Relaxed structures: HfNb2Cr2N5

In HfNb2Cr2N5, one Cr atom in 8 (site 1 of 2) was replaced by Fe, Co or Mo. All runs used one cell of 40 atoms, in which the atoms and the lattice relaxed.

HfNb2Cr2N5 (R3m), spin-polarized, relaxed in r2SCAN:
{"group": "R3m", "cell": {"a": 3.073, "c": 37.503}, "sites": [["Cr", "3a", 0, 0, 0.1011], ["Cr", "3a", 0, 0, 0.898], ["Hf", "3a", 0, 0, 0.2991], ["N", "3a", 0, 0, 0.2026], ["N", "3a", 0, 0, 0.4044], ["N", "3a", 0, 0, 0.5966], ["N", "3a", 0, 0, 0.7982], ["N", "3a", 0, 0, 0.9991], ["Nb", "3a", 0, 0, 0.5002], ["Nb", "3a", 0, 0, 0.7006]]}

HfNb2Cr2N5 (R3m), spin-polarized, relaxed in PBEsol:
{"group": "R3m", "cell": {"a": 3.082, "c": 35.919}, "sites": [["Cr", "3a", 0, 0, 0.1061], ["Cr", "3a", 0, 0, 0.8989], ["Hf", "3a", 0, 0, 0.7025], ["N", "3a", 0, 0, 0.2006], ["N", "3a", 0, 0, 0.4045], ["N", "3a", 0, 0, 0.5938], ["N", "3a", 0, 0, 0.7971], ["N", "3a", 0, 0, 0.9999], ["Nb", "3a", 0, 0, 0.2976], ["Nb", "3a", 0, 0, 0.499]]}

Fe substituting for Cr (site 1 of 2) in HfNb2Cr2N5 (R3m), 1 in 8, spin-polarized, relaxed in r2SCAN:
{"group": "R3m", "cell": {"a": 6.158, "c": 37.668}, "sites": [["Cr", "3a", 0, 0, 0.8966], ["Cr", "9b", 0.1679, 0.3358, 0.2334], ["Cr", "9b", 0.1682, 0.3363, 0.4349], ["Fe", "3a", 0, 0, 0.1014], ["Hf", "3a", 0, 0, 0.6999], ["Hf", "9b", 0.0012, 0.5006, 0.7018], ["N", "3a", 0, 0, 0.0038], ["N", "3a", 0, 0, 0.2052], ["N", "3a", 0, 0, 0.4025], ["N", "3a", 0, 0, 0.5978], ["N", "3a", 0, 0, 0.7982], ["N", "9b", 0.0021, 0.5011, 0.5951], ["N", "9b", 0.0095, 0.5048, 0.4022], ["N", "9b", 0.1671, 0.3341, 0.3332], ["N", "9b", 0.1673, 0.3347, 0.5343], ["N", "9b", 0.1761, 0.3522, 0.1314], ["Nb", "3a", 0, 0, 0.2989], ["Nb", "3a", 0, 0, 0.502], ["Nb", "9b", 0.1803, 0.3605, 0.6324], ["Nb", "9b", 0.1837, 0.3674, 0.8326]]}

Fe substituting for Cr (site 1 of 2) in HfNb2Cr2N5 (R3m), 1 in 8, spin-polarized, relaxed in PBEsol (doubtful):
{"group": "R3m", "cell": {"a": 6.168, "c": 36.07}, "sites": [["Cr", "3a", 0, 0, 0.1004], ["Cr", "9b", 0.0002, 0.5001, 0.8957], ["Cr", "9b", 0.0035, 0.5018, 0.103], ["Fe", "3a", 0, 0, 0.8876], ["Hf", "3a", 0, 0, 0.2993], ["Hf", "9b", 0.1681, 0.3362, 0.6305], ["N", "3a", 0, 0, 0.2024], ["N", "3a", 0, 0, 0.404], ["N", "3a", 0, 0, 0.5958], ["N", "3a", 0, 0, 0.7988], ["N", "3a", 0, 0, 0.9981], ["N", "9b", 0.0052, 0.5026, 0.4064], ["N", "9b", 0.0098, 0.5049, 0.2021], ["N", "9b", 0.0098, 0.5049, 0.7986], ["N", "9b", 0.1673, 0.3346, 0.3344], ["N", "9b", 0.1708, 0.3416, 0.9303], ["Nb", "3a", 0, 0, 0.4971], ["Nb", "3a", 0, 0, 0.7027], ["Nb", "9b", 0.0044, 0.5022, 0.5012], ["Nb", "9b", 0.018, 0.509, 0.7025]]}

Co substituting for Cr (site 1 of 2) in HfNb2Cr2N5 (R3m), 1 in 8, spin-polarized, relaxed in r2SCAN:
{"group": "R3m", "cell": {"a": 6.166, "c": 37.461}, "sites": [["Co", "3a", 0, 0, 0.9058], ["Cr", "3a", 0, 0, 0.1018], ["Cr", "9b", 0.001, 0.5005, 0.8975], ["Cr", "9b", 0.0011, 0.5005, 0.1012], ["Hf", "3a", 0, 0, 0.3002], ["Hf", "9b", 0.168, 0.336, 0.6311], ["N", "3a", 0, 0, 0.0002], ["N", "3a", 0, 0, 0.2011], ["N", "3a", 0, 0, 0.4064], ["N", "3a", 0, 0, 0.5964], ["N", "3a", 0, 0, 0.7952], ["N", "9b", 0.007, 0.5035, 0.7986], ["N", "9b", 0.0133, 0.5067, 0.2016], ["N", "9b", 0.1679, 0.3358, 0.7366], ["N", "9b", 0.1725, 0.345, 0.3318], ["N", "9b", 0.1741, 0.3482, 0.931], ["Nb", "3a", 0, 0, 0.4974], ["Nb", "3a", 0, 0, 0.7022], ["Nb", "9b", 0.0297, 0.5148, 0.5009], ["Nb", "9b", 0.1786, 0.3573, 0.0339]]}

Co substituting for Cr (site 1 of 2) in HfNb2Cr2N5 (R3m), 1 in 8, spin-polarized, relaxed in PBEsol:
{"group": "R3m", "cell": {"a": 6.162, "c": 36.016}, "sites": [["Co", "3a", 0, 0, 0.9078], ["Cr", "3a", 0, 0, 0.1021], ["Cr", "9b", 0.0004, 0.5002, 0.8929], ["Cr", "9b", 0.1676, 0.3351, 0.435], ["Hf", "3a", 0, 0, 0.2985], ["Hf", "9b", 0.1673, 0.3346, 0.63], ["N", "3a", 0, 0, 0.0012], ["N", "3a", 0, 0, 0.2022], ["N", "3a", 0, 0, 0.4076], ["N", "3a", 0, 0, 0.5948], ["N", "3a", 0, 0, 0.7989], ["N", "9b", 0.1668, 0.3336, 0.132], ["N", "9b", 0.1688, 0.3375, 0.7385], ["N", "9b", 0.1697, 0.3395, 0.5348], ["N", "9b", 0.171, 0.3421, 0.3326], ["N", "9b", 0.1737, 0.3473, 0.9288], ["Nb", "3a", 0, 0, 0.5019], ["Nb", "3a", 0, 0, 0.7033], ["Nb", "9b", 0.1668, 0.3336, 0.8339], ["Nb", "9b", 0.1749, 0.3498, 0.0355]]}

Mo substituting for Cr (site 1 of 2) in HfNb2Cr2N5 (R3m), 1 in 8, spin-polarized, relaxed in r2SCAN:
{"group": "R3m", "cell": {"a": 6.21, "c": 36.993}, "sites": [["Cr", "3a", 0, 0, 0.898], ["Cr", "9b", 0.1671, 0.3343, 0.4357], ["Cr", "9b", 0.1684, 0.3367, 0.2312], ["Hf", "3a", 0, 0, 0.7004], ["Hf", "9b", 0.167, 0.3341, 0.0343], ["Mo", "3a", 0, 0, 0.108], ["N", "3a", 0, 0, 0.0035], ["N", "3a", 0, 0, 0.2014], ["N", "3a", 0, 0, 0.4027], ["N", "3a", 0, 0, 0.597], ["N", "3a", 0, 0, 0.7984], ["N", "9b", 0.0042, 0.5021, 0.4034], ["N", "9b", 0.1686, 0.3371, 0.928], ["N", "9b", 0.1699, 0.3399, 0.333], ["N", "9b", 0.1731, 0.3461, 0.5341], ["N", "9b", 0.1797, 0.3594, 0.1321], ["Nb", "3a", 0, 0, 0.2999], ["Nb", "3a", 0, 0, 0.5057], ["Nb", "9b", 0.1737, 0.3475, 0.8313], ["Nb", "9b", 0.1792, 0.3585, 0.6319]]}

Mo substituting for Cr (site 1 of 2) in HfNb2Cr2N5 (R3m), 1 in 8, spin-polarized, relaxed in PBEsol:
{"group": "R3m", "cell": {"a": 6.174, "c": 36.124}, "sites": [["Cr", "3a", 0, 0, 0.9006], ["Cr", "9b", 0.1682, 0.3363, 0.4362], ["Cr", "9b", 0.1686, 0.3372, 0.2297], ["Hf", "3a", 0, 0, 0.701], ["Hf", "9b", 0.0003, 0.5002, 0.7015], ["Mo", "3a", 0, 0, 0.1076], ["N", "3a", 0, 0, 0.0014], ["N", "3a", 0, 0, 0.2017], ["N", "3a", 0, 0, 0.4038], ["N", "3a", 0, 0, 0.5962], ["N", "3a", 0, 0, 0.7981], ["N", "9b", 0.0035, 0.5017, 0.4042], ["N", "9b", 0.1681, 0.3363, 0.3322], ["N", "9b", 0.1705, 0.341, 0.9272], ["N", "9b", 0.1743, 0.3486, 0.5352], ["N", "9b", 0.1794, 0.3588, 0.1328], ["Nb", "3a", 0, 0, 0.2979], ["Nb", "3a", 0, 0, 0.5063], ["Nb", "9b", 0.1705, 0.3411, 0.8321], ["Nb", "9b", 0.1749, 0.3497, 0.6307]]}
